Relaxed structures: MgGeP2

In MgGeP2, one P atom in 16 was replaced by As, Sn or Te. All runs used one cell of 32 atoms, in which the atoms and the lattice relaxed.

As substituting for P in MgGeP2 (I-42d), 1 in 16, relaxed in r2SCAN:
32
Lattice="5.7847 5.7752 -0.0057 -5.7847 5.7752 0.0057 5.7741 0 10.6291" pbc="T T T"
Ge -2.882 8.661 0.005
Mg 0.001 11.541 0.011
P 1.632 4.342 1.309
P -1.597 7.215 1.311
P 4.149 7.208 1.314
P 1.636 10.095 1.319
Mg -0.041 2.932 2.595
Ge -2.86 5.762 2.631
Ge 2.885 5.775 2.658
Mg 0.004 8.666 2.659
As 1.442 1.322 3.987
P -1.446 4.503 3.991
P 4.33 4.503 3.982
P 1.442 7.042 3.987
Ge -0.001 5.775 5.315
Ge 5.744 5.762 5.342
Mg 2.881 8.666 5.314
Mg 2.925 2.932 5.378
P 7.033 4.32 6.648
P 4.521 1.433 6.654
P 1.252 4.342 6.664
P 4.481 7.215 6.662
Ge 5.784 2.872 7.985
Mg 2.873 5.774 8.003
Mg 8.668 5.765 7.956
Ge 5.766 8.661 7.969
P 4.329 4.139 9.301
P 1.436 7.391 9.33
P 7.223 7.391 9.272
P 4.329 9.929 9.301
Mg 5.786 5.774 10.599
Ge 8.659 8.647 10.612

As substituting for P in MgGeP2 (I-42d), 1 in 16, relaxed in PBEsol:
32
Lattice="5.7898 5.7781 -0.0059 -5.7898 5.7781 0.0059 5.7787 0 10.5579" pbc="T T T"
Ge -2.882 8.665 0.006
Mg 0.001 11.544 0.013
P 1.634 4.345 1.297
P -1.593 7.218 1.302
P 4.152 7.209 1.303
P 1.638 10.1 1.312
Mg -0.045 2.938 2.568
Ge -2.861 5.767 2.615
Ge 2.887 5.778 2.641
Mg 0.005 8.671 2.641
As 1.443 1.332 3.96
P -1.447 4.503 3.966
P 4.334 4.503 3.954
P 1.443 7.048 3.96
Ge 0 5.778 5.279
Ge 5.748 5.767 5.305
Mg 2.882 8.671 5.279
Mg 2.932 2.938 5.352
P 4.524 1.431 6.611
P 1.253 4.345 6.622
P 7.039 4.322 6.602
P 4.48 7.218 6.618
Ge 5.79 2.872 7.932
Mg 8.675 5.766 7.901
Ge 5.769 8.665 7.914
Mg 2.874 5.777 7.955
P 4.333 4.14 9.239
P 7.229 7.393 9.205
P 4.333 9.936 9.239
P 1.436 7.393 9.272
Mg 5.791 5.777 10.523
Ge 8.665 8.65 10.54

Sn substituting for P in MgGeP2 (I-42d), 1 in 16, spin-polarized, relaxed in r2SCAN:
32
Lattice="5.7902 5.8202 -0.0514 -5.7902 5.8202 0.0514 5.6954 0 10.6695" pbc="T T T"
Ge -2.859 8.71 0.027
Mg 0.006 11.58 0.048
P 1.681 4.429 1.234
P -1.542 7.231 1.269
P 4.182 7.246 1.314
P 1.67 10.101 1.285
Mg -0.136 3.193 2.458
Ge -2.846 5.779 2.589
Ge 2.88 5.833 2.669
Mg -0.007 8.721 2.667
Sn 1.412 1.444 4.007
P -1.495 4.534 4.049
P 4.319 4.534 3.966
P 1.412 7.082 4.007
Ge -0.056 5.833 5.346
Mg 2.831 8.721 5.348
Ge 5.67 5.779 5.426
Mg 2.96 3.193 5.557
P 4.433 1.425 6.649
P 6.944 4.28 6.679
P 4.366 7.231 6.746
P 1.143 4.429 6.781
Mg 8.609 5.759 7.915
Ge 5.711 2.837 8.029
Ge 5.683 8.71 7.988
Mg 2.777 5.83 8.151
P 7.189 7.426 9.215
P 4.26 4.121 9.342
P 4.26 9.981 9.342
P 1.33 7.426 9.469
Mg 5.743 5.83 10.534
Ge 8.599 8.657 10.604

Sn substituting for P in MgGeP2 (I-42d), 1 in 16, spin-polarized, relaxed in PBEsol:
32
Lattice="5.796 5.8154 -0.0526 -5.796 5.8154 0.0526 5.6983 0 10.5933" pbc="T T T"
Ge -2.855 8.698 0.031
Mg 0.008 11.556 0.059
P 1.689 4.429 1.215
P -1.534 7.216 1.258
P 4.186 7.227 1.303
P 1.679 10.091 1.287
Mg -0.157 3.206 2.401
Ge -2.855 5.794 2.585
Mg -0.007 8.714 2.647
Ge 2.881 5.825 2.656
P 4.327 4.526 3.937
Sn 1.412 1.497 3.979
P -1.502 4.526 4.021
P 1.412 7.078 3.979
Ge -0.056 5.825 5.302
Mg 2.832 8.714 5.311
Ge 5.68 5.794 5.373
Mg 2.981 3.206 5.557
P 4.435 1.412 6.602
P 6.942 4.275 6.619
P 1.135 4.429 6.743
P 4.359 7.216 6.7
Mg 8.613 5.741 7.847
Ge 5.68 8.698 7.927
Ge 5.717 2.827 7.97
Mg 2.773 5.824 8.112
P 7.199 7.416 9.133
P 4.261 4.11 9.276
P 4.261 9.971 9.276
P 1.324 7.416 9.419
Mg 5.75 5.824 10.439
Ge 8.602 8.642 10.529

Te substituting for P in MgGeP2 (I-42d), 1 in 16, relaxed in r2SCAN:
32
Lattice="5.8328 5.7379 -0.0815 -5.8328 5.7379 0.0815 5.6827 0 10.7243" pbc="T T T"
Mg 5.837 5.724 -0.01
P -1.408 7.23 1.206
P 1.658 4.303 1.277
P 4.16 7.13 1.306
P 1.741 10.03 1.277
Ge -2.627 5.719 2.5
Mg -0.074 2.973 2.551
Ge 2.846 5.749 2.676
Mg 0.043 8.709 2.712
Te 1.402 1.138 4.032
P 4.247 4.438 4.009
P 1.402 7.01 4.032
P -1.444 4.438 4.055
Ge -0.043 5.749 5.388
Mg 2.76 8.709 5.351
Mg 2.878 2.973 5.513
Ge 5.431 5.719 5.564
P 4.476 1.392 6.676
P 6.896 4.292 6.705
P 1.145 4.303 6.786
P 4.212 7.23 6.858
Mg 8.633 5.724 7.91
Ge 5.664 8.622 8.043
Ge 5.712 2.815 8.062
Mg 2.707 5.714 8.215
P 7.195 7.332 9.243
P 4.243 4.064 9.394
P 4.243 9.903 9.394
P 1.292 7.332 9.545
Mg 5.78 5.714 10.573
Ge 8.607 8.552 10.645
Ge 2.823 8.622 10.745

Te substituting for P in MgGeP2 (I-42d), 1 in 16, relaxed in PBEsol:
32
Lattice="5.8355 5.7364 -0.084 -5.8355 5.7364 0.084 5.6797 0 10.6426" pbc="T T T"
Mg 5.838 5.72 0
P -1.393 7.234 1.194
P 1.659 4.305 1.26
P 4.164 7.127 1.301
P 1.75 10.033 1.27
Mg -0.063 2.97 2.525
Ge -2.611 5.72 2.484
Ge 2.843 5.749 2.656
Mg 0.049 8.722 2.698
Te 1.4 1.114 4.001
P -1.437 4.427 4.027
P 4.237 4.427 3.975
P 1.4 7.012 4.001
Ge -0.042 5.749 5.347
Mg 2.752 8.722 5.305
Mg 2.864 2.97 5.478
Ge 5.412 5.72 5.519
P 4.472 1.39 6.618
P 6.887 4.297 6.649
P 1.142 4.305 6.743
P 4.194 7.234 6.809
Mg 8.634 5.72 7.835
Ge 5.709 2.811 7.998
Ge 5.659 8.62 7.981
Mg 2.7 5.709 8.169
P 7.198 7.328 9.161
P 4.24 4.059 9.323
P 4.24 9.904 9.323
P 1.282 7.328 9.484
Mg 5.78 5.709 10.477
Ge 8.607 8.547 10.564
Ge 2.822 8.62 10.665
